Relaxed structures: Ga2AsSb

In Ga2AsSb, one Ga atom in 14 (next to 1 As and 3 Sb) was replaced by Si, Cd or Sn. All runs used one cell of 28 atoms, in which the atoms and the lattice relaxed.

Si substituting for Ga (next to 1 As and 3 Sb) in Ga2AsSb (R3m), 1 in 14, relaxed in PBE:
{"group": "R3", "cell": {"a": 11.24, "c": 20.721}, "sites": [["As", "3a", 0, 0, 0.8778], ["As", "9b", 0.0462, 0.809, 0.5402], ["As", "9b", 0.1421, 0.4286, 0.8748], ["Ga", "3a", 0, 0, 0.5049], ["Ga", "9b", 0.0464, 0.8109, 0.1728], ["Ga", "9b", 0.0508, 0.8128, 0.66], ["Ga", "9b", 0.1412, 0.4281, 0.9946], ["Ga", "9b", 0.1418, 0.4265, 0.5065], ["Sb", "3a", 0, 0, 0.3751], ["Sb", "9b", 0.0461, 0.8115, 0.041], ["Sb", "9b", 0.1459, 0.4286, 0.3759], ["Si", "3a", 0, 0, 0.9949]]}

Cd substituting for Ga (next to 1 As and 3 Sb) in Ga2AsSb (R3m), 1 in 14, relaxed in PBE:
{"group": "R3", "cell": {"a": 11.188, "c": 21.03}, "sites": [["As", "3a", 0, 0, 0.1324], ["As", "9b", 0.049, 0.2384, 0.7915], ["As", "9b", 0.1441, 0.7162, 0.123], ["Cd", "3a", 0, 0, 0.0094], ["Ga", "3a", 0, 0, 0.4939], ["Ga", "9b", 0.0472, 0.238, 0.1637], ["Ga", "9b", 0.049, 0.2375, 0.6731], ["Ga", "9b", 0.1412, 0.7159, 0.4944], ["Ga", "9b", 0.1415, 0.7129, 0.0044], ["Sb", "3a", 0, 0, 0.6236], ["Sb", "9b", 0.0464, 0.2401, 0.2919], ["Sb", "9b", 0.1383, 0.7163, 0.6215]]}

Sn substituting for Ga (next to 1 As and 3 Sb) in Ga2AsSb (R3m), 1 in 14, relaxed in PBE:
{"group": "R3", "cell": {"a": 11.328, "c": 20.849}, "sites": [["As", "3a", 0, 0, 0.1319], ["As", "9b", 0.0477, 0.238, 0.7924], ["As", "9b", 0.1436, 0.714, 0.1253], ["Ga", "3a", 0, 0, 0.4945], ["Ga", "9b", 0.0431, 0.2347, 0.673], ["Ga", "9b", 0.0489, 0.2419, 0.1618], ["Ga", "9b", 0.1427, 0.7145, 0.4922], ["Ga", "9b", 0.1456, 0.7131, 0.0059], ["Sb", "3a", 0, 0, 0.6248], ["Sb", "9b", 0.0468, 0.238, 0.2917], ["Sb", "9b", 0.1317, 0.7177, 0.6225], ["Sn", "3a", 0, 0, 0.0043]]}
